Magnetic moments of TlCrSi2O6 (C222)

The starting structure is that of LiFeSi2O6 (C222), with Fe replaced by Cr, and Li replaced by Tl.

Method
VASP relaxed the atoms and the lattice in PBE+U, with PBE PAW potentials (O, Si, Cr_pv, Tl_d), a 520 eV cutoff, Gaussian smearing of 0.05 eV, U = 3.7 eV on Cr d and 5×3×3 k-points along the computed cell's own vectors. r2SCAN was run once at that geometry, with no U, from the same starting spins. Its potential for Cr has the 3p shell in the core. The spins are collinear and spin–orbit coupling is left out, so no moment has an orbital part. An atom's moment is the part within a sphere round it, so the atoms' moments needn't add up to the cell's. In a test, such moments on V to Ni lay typically 0.2 to 0.4 μB from measured ordered moments. In a test, a search of spin orders like the one below ended with antiparallel spins for three in four known antiferromagnets, and with parallel ones for seven in eight ferromagnets.

Computing times, on virtual CPUs of a shared Intel Xeon server
Method | k-points | Work | Runs | Total CPU time
PBE+U (VASP) | 5×3×3 | 1 cell of 20 atoms, relaxed | 10 | 1.9 h
r2SCAN (VASP) | 5×3×3 | 1 cell of 20 atoms, fixed geometry | 1 | 37 min
A total includes any relaxation, mostly from another method's geometry, and further runs for band edges, spin states, other properties or references, whose cells and meshes can differ.

A machine-learned potential finds that the relaxed structure, once disturbed, distorts and gains about 119 meV per atom or more. The PBE+U formation energy is against the pure elements, each relaxed by the same method but with no U on Cr. It includes the fitted corrections of Wang et al. (2021) that the Materials Project uses: −0.687 eV for each O and −1.999 eV for each Cr. In a test on known compounds, such values lay typically 0.05 eV per atom from measured enthalpies, and over 0.18 in one case of ten. It doesn't show whether the crystal is stable against other compounds.

Structure
The crystal is orthorhombic (C222). Its 20-atom cell in fractional coordinates:
a, b, c = 5.846, 7.889, 7.889 Å; α, β, γ = 90.23°, 70.36°, 70.36°
O 0.2523 0.6642 0.8633
O 0.2523 0.2096 0.0106
O 0.5946 0.3513 0.8513
O 0.4054 0.6487 0.1487
O 0.7477 0.4894 0.2904
O 0.7477 0.6367 0.8358
O 0.2523 0.1642 0.3633
O 0.2523 0.7096 0.5106
O 0.5946 0.8513 0.3513
O 0.4054 0.1487 0.6487
O 0.7477 0.9894 0.7904
O 0.7477 0.1367 0.3358
Si 0.5 0.677 0.323
Si 0.5 0.573 0.927
Si 0.5 0.177 0.823
Si 0.5 0.073 0.427
Cr 0 0.75 0.75
Cr 0 0.25 0.25
Tl 0 0 0
Tl 0 0.5 0.5

Spin moments in μB, in the same order of atoms:
PBE+U: −0.01 0.01 0.00 0.00 0.01 −0.01 0.01 −0.01 0.00 0.00 −0.01 0.01 0.00 0.00 0.00 0.00 2.84 −2.84 0.00 0.00
r2SCAN: 0.00 0.00 0.00 0.00 0.00 0.00 0.00 0.00 0.00 0.00 0.00 0.00 0.00 0.00 0.00 0.00 2.76 −2.76 0.00 0.00

Results
Property | Method and value
Net spin moment of the 20-atom cell | PBE+U gives 0.00 μB, r2SCAN gives 0.00 μB
Formation energy | PBE+U gives −2.384 eV/atom
Volume | PBE+U gives 16.00 Å³ per atom

In PBE+U the state given has antiparallel spins that cancel, and a gap at the computed k-points. Its spins started with sizes of 4 μB on Cr. The cell was doubled to hold this order. The crystal was first relaxed from a start with parallel spins, and two other patterns of signs were then tried at that geometry. The lower lay 3 meV per atom of Cr below the first state, so it was relaxed in its turn and is the one given. The first had parallel spins, with a net moment of 6.00 μB for this cell. So small a difference leaves the true order open. The relaxation kept the symmetry of the atoms and their starting spins. Any distortions of under 0.02 Å were then averaged out.